Relaxed structures: Ru2IrAg

In Ru2IrAg, every Ru atom was replaced by Cu or Pt. Each began in the structure of Ru2IrAg, and the atoms and the lattice relaxed within its symmetry.

Ru2IrAg (C2/m), relaxed in PBEsol (VASP):
{"group": "C2/m", "cell": {"a": 9.023, "b": 2.712, "c": 4.736, "beta": 99.61}, "sites": [["Ag", "2d", 0, 0.5, 0.5], ["Ir", "2a", 0, 0, 0], ["Ru", "4i", 0.2426, 0.5, 0.233]]}

Ru2IrAg (C2/m), relaxed in PW91 (SIESTA):
{"group": "C2/m", "cell": {"a": 9.137, "b": 2.749, "c": 4.824, "beta": 99.64}, "sites": [["Ag", "2d", 0, 0.5, 0.5], ["Ir", "2a", 0, 0, 0], ["Ru", "4i", 0.2413, 0.5, 0.2298]]}

Cu2IrAg (C2/m), relaxed in PW91 (SIESTA):
{"group": "C2/m", "cell": {"a": 8.794, "b": 2.672, "c": 4.929, "beta": 99.04}, "sites": [["Ag", "2d", 0, 0.5, 0.5], ["Cu", "4i", 0.2449, 0.5, 0.2293], ["Ir", "2a", 0, 0, 0]]}

Pt2IrAg (C2/m), relaxed in PW91 (SIESTA):
{"group": "C2/m", "cell": {"a": 9.241, "b": 2.778, "c": 4.989, "beta": 99.48}, "sites": [["Ag", "2d", 0, 0.5, 0.5], ["Ir", "2a", 0, 0, 0], ["Pt", "4i", 0.243, 0.5, 0.2379]]}

Pt2IrAg (C2/m), held on the lattice of Ru2IrAg, relaxed in PBEsol (VASP):
{"group": "C2/m", "cell": {"a": 9.023, "b": 2.712, "c": 4.736, "beta": 99.61}, "sites": [["Ag", "2d", 0, 0.5, 0.5], ["Ir", "2a", 0, 0, 0], ["Pt", "4i", 0.2452, 0.5, 0.2433]]}

Pt2IrAg (C2/m), held on the lattice of Ru2IrAg, relaxed in PW91 (SIESTA):
{"group": "C2/m", "cell": {"a": 9.137, "b": 2.749, "c": 4.824, "beta": 99.64}, "sites": [["Ag", "2d", 0, 0.5, 0.5], ["Ir", "2a", 0, 0, 0], ["Pt", "4i", 0.2443, 0.5, 0.2418]]}
